Relaxed structures: NaBaHgAs

In NaBaHgAs, every Na atom was replaced by K or Rb. Each began in the structure of NaBaHgAs, and the atoms and the lattice relaxed within its symmetry.

NaBaHgAs (F-43m), relaxed in PBEsol (GPAW):
{"group": "F-43m", "cell": {"a": 7.67}, "sites": [["As", "4d", 0.25, 0.25, 0.75], ["Ba", "4b", 0, 0, 0.5], ["Hg", "4c", 0.25, 0.25, 0.25], ["Na", "4a", 0, 0, 0]]}

NaBaHgAs (F-43m), relaxed in r2SCAN (VASP):
{"group": "F-43m", "cell": {"a": 7.758}, "sites": [["As", "4d", 0.25, 0.25, 0.75], ["Ba", "4b", 0, 0, 0.5], ["Hg", "4c", 0.25, 0.25, 0.25], ["Na", "4a", 0, 0, 0]]}

NaBaHgAs (F-43m), relaxed in r2SCAN+D3(BJ) (GPAW):
{"group": "F-43m", "cell": {"a": 7.718}, "sites": [["As", "4d", 0.25, 0.25, 0.75], ["Ba", "4b", 0, 0, 0.5], ["Hg", "4c", 0.25, 0.25, 0.25], ["Na", "4a", 0, 0, 0]]}

NaBaHgAs (F-43m), relaxed in PBEsol+D3(BJ) (SIESTA):
{"group": "F-43m", "cell": {"a": 7.509}, "sites": [["As", "4d", 0.25, 0.25, 0.75], ["Ba", "4b", 0, 0, 0.5], ["Hg", "4c", 0.25, 0.25, 0.25], ["Na", "4a", 0, 0, 0]]}

KBaHgAs (F-43m), relaxed in PBEsol (GPAW):
{"group": "F-43m", "cell": {"a": 7.908}, "sites": [["As", "4d", 0.25, 0.25, 0.75], ["Ba", "4b", 0, 0, 0.5], ["Hg", "4c", 0.25, 0.25, 0.25], ["K", "4a", 0, 0, 0]]}

KBaHgAs (F-43m), relaxed in r2SCAN (VASP):
{"group": "F-43m", "cell": {"a": 8.013}, "sites": [["As", "4d", 0.25, 0.25, 0.75], ["Ba", "4b", 0, 0, 0.5], ["Hg", "4c", 0.25, 0.25, 0.25], ["K", "4a", 0, 0, 0]]}

KBaHgAs (F-43m), relaxed in r2SCAN+D3(BJ) (GPAW):
{"group": "F-43m", "cell": {"a": 7.956}, "sites": [["As", "4d", 0.25, 0.25, 0.75], ["Ba", "4b", 0, 0, 0.5], ["Hg", "4c", 0.25, 0.25, 0.25], ["K", "4a", 0, 0, 0]]}

KBaHgAs (F-43m), relaxed in PBEsol+D3(BJ) (SIESTA):
{"group": "F-43m", "cell": {"a": 7.74}, "sites": [["As", "4d", 0.25, 0.25, 0.75], ["Ba", "4b", 0, 0, 0.5], ["Hg", "4c", 0.25, 0.25, 0.25], ["K", "4a", 0, 0, 0]]}

RbBaHgAs (F-43m), relaxed in PBEsol (GPAW):
{"group": "F-43m", "cell": {"a": 8.038}, "sites": [["As", "4d", 0.25, 0.25, 0.75], ["Ba", "4b", 0, 0, 0.5], ["Hg", "4c", 0.25, 0.25, 0.25], ["Rb", "4a", 0, 0, 0]]}

RbBaHgAs (F-43m), relaxed in r2SCAN (VASP):
{"group": "F-43m", "cell": {"a": 8.15}, "sites": [["As", "4d", 0.25, 0.25, 0.75], ["Ba", "4b", 0, 0, 0.5], ["Hg", "4c", 0.25, 0.25, 0.25], ["Rb", "4a", 0, 0, 0]]}

RbBaHgAs (F-43m), relaxed in r2SCAN+D3(BJ) (GPAW):
{"group": "F-43m", "cell": {"a": 8.099}, "sites": [["As", "4d", 0.25, 0.25, 0.75], ["Ba", "4b", 0, 0, 0.5], ["Hg", "4c", 0.25, 0.25, 0.25], ["Rb", "4a", 0, 0, 0]]}

RbBaHgAs (F-43m), relaxed in PBEsol+D3(BJ) (SIESTA):
{"group": "F-43m", "cell": {"a": 7.865}, "sites": [["As", "4d", 0.25, 0.25, 0.75], ["Ba", "4b", 0, 0, 0.5], ["Hg", "4c", 0.25, 0.25, 0.25], ["Rb", "4a", 0, 0, 0]]}
